Y4Fe16B3C (P-6m2)

The starting structure is that of Y4Co16B3C (P-6m2), with Co replaced by Fe.

VASP relaxed the atoms and the lattice in PBE, with PBE PAW potentials (B, C, Fe_pv, Y_sv), a 520 eV cutoff, Gaussian smearing of 0.1 eV and 6×6×2 k-points along the computed cell's own vectors. The spins are collinear and spin–orbit coupling is left out, so no moment has an orbital part. An atom's moment is the part within a sphere round it, so the atoms' moments needn't add up to the cell's. In a test, such moments on V to Ni lay typically 0.2 to 0.4 μB from measured ordered moments.

Computing times, on virtual CPUs of a shared Intel Xeon server
Method | k-points | Work | Runs | Total CPU time
PBE (VASP) | 6×6×2 | 1 cell of 24 atoms, relaxed | 3 | 4 h
A total includes any relaxation, mostly from another method's geometry, and further runs for band edges, spin states, other properties or references, whose cells and meshes can differ.

The PBE formation energy is against the pure elements, each relaxed by the same method, and has no fitted corrections. In a test on known compounds, such values lay typically 0.05 eV per atom from measured enthalpies, and over 0.18 in one case of ten. It doesn't show whether the crystal is stable against other compounds.

Net spin moment of the 24-atom cell: PBE gives 30.03 μB
Formation energy: PBE gives −0.202 eV/atom
Volume: PBE gives 12.88 Å³ per atom

In PBE the state given has parallel spins, and no gap or one of under 0.1 eV. Its spins started with sizes of 3 μB on Fe. The crystal was relaxed from a start with parallel spins. No other order was tried, so the true one is left open. The relaxation kept the symmetry of the atoms and their starting spins. Any distortions of under 0.02 Å were then averaged out.

The crystal is hexagonal (P-6m2). Its 24-atom cell in JSON:
{"lattice_angstrom": [[5.0645, 0.0, 0.0], [-2.5323, 4.386, 0.0], [0.0, 0.0, 13.9192]], "species": ["B", "B", "B", "C", "Fe", "Fe", "Fe", "Fe", "Fe", "Fe", "Fe", "Fe", "Fe", "Fe", "Fe", "Fe", "Fe", "Fe", "Fe", "Fe", "Y", "Y", "Y", "Y"], "fractional": [[0.6667, 0.3333, 0.0], [0.0, 0.0, 0.5], [0.0, 0.0, 0.0], [0.6667, 0.3333, 0.5], [0.3373, 0.1687, 0.6025], [0.3331, 0.1666, 0.1079], [0.8313, 0.1687, 0.6025], [0.8334, 0.1666, 0.1079], [0.8313, 0.6627, 0.6025], [0.8334, 0.6669, 0.1079], [0.3373, 0.1687, 0.3975], [0.3331, 0.1666, 0.8921], [0.8313, 0.1687, 0.3975], [0.8334, 0.1666, 0.8921], [0.8313, 0.6627, 0.3975], [0.8334, 0.6669, 0.8921], [0.6667, 0.3333, 0.7481], [0.6667, 0.3333, 0.2519], [0.0, 0.0, 0.7467], [0.0, 0.0, 0.2533], [0.3333, 0.6667, 0.7487], [0.3333, 0.6667, 0.2513], [0.3333, 0.6667, 0.5], [0.3333, 0.6667, 0.0]]}

Spin moments in μB, in the same order of atoms:
PBE: −0.13 −0.12 −0.13 −0.08 1.82 1.93 1.82 1.93 1.82 1.93 1.82 1.93 1.82 1.93 1.82 1.93 2.52 2.52 2.51 2.51 −0.32 −0.32 −0.31 −0.32